Crystal record: Nb4MoC2N3 (P-6m2)

Nb4MoC2N3 was derived from Nb4VC2N3 (P-6m2; itself made from NbN by substitution) by replacing V by Mo.

r2SCAN: meta-GGA DFT (our DFT code), gave the structure
PBEsol: plane-wave DFT (our DFT code), relaxed for itself

Computing times, on virtual CPUs of a shared AMD EPYC server
Method | k-points | One run
r2SCAN (our DFT code) | 13×13×2 | 30 s on 1 CPU
PBEsol (our DFT code) | 13×13×2 | 33 s on 1 CPU
mBEEF (VASP) | 13×13×2 | not given
r2SCAN+SOC (our DFT code) | 13×13×2 | 1.8 min on 1 CPU
HSE06 (our DFT code) | 12×12×2 | 60 s on 4 CPUs
HSEsol (our DFT code) | 12×12×2 | 59 s on 4 CPUs
One run is the wall time to compute the 10-atom cell from scratch, at fixed geometry with those k-points, plus any analysis of its bands, orbitals and charges, which differs between methods.

The formation energy's elemental references include diamond-cubic C. The resistivity is only the part that phonons cause in a perfect, ordered crystal, by the Boltzmann equation with harmonic phonons and no thermal expansion. In tests, half of 74 compounds measured 1.1 to 2 times r2SCAN's value, or 1.2 to 2.1 times PBEsol's, in part from their defects. A quarter measured more, carbides often several times as much, and a few about a third less than was computed. The mean over directions is the inverse of the mean conductivity, and is near a polycrystal's value.

The crystal is hexagonal (P-6m2). Its primitive cell in POSCAR format:
Nb4MoC2N3
1.0
2.9635 0 0
-1.4818 2.5665 0
0 0 14.2982
C N Mo Nb
2 3 1 4
Direct
0.3333 0.6667 0.4038
0.3333 0.6667 0.5962
0.3333 0.6667 0
0.3333 0.6667 0.1986
0.3333 0.6667 0.8014
0.6667 0.3333 0.5
0.6667 0.3333 0.1003
0.6667 0.3333 0.3021
0.6667 0.3333 0.6979
0.6667 0.3333 0.8997

Method | Formation energy (eV/atom) | Volume per atom (Å³) | Resistivity from phonons at 300 K (mean over directions), in μΩ cm | Bulk modulus (GPa)
r2SCAN | −0.912 | 10.87 | 28.6 | n/a
PBEsol | −0.905 | 10.66 | 25.2 | 333

It has no band gap in r2SCAN, and the states at the Fermi level are mainly Nb d. It has none in HSE06 or HSEsol either. The machine-learned potential MACE-MPA-0 disagrees on the formation energy, giving −0.676 eV/atom.

At 0 K, r2SCAN finds no imaginary vibration in a supercell of 500 atoms.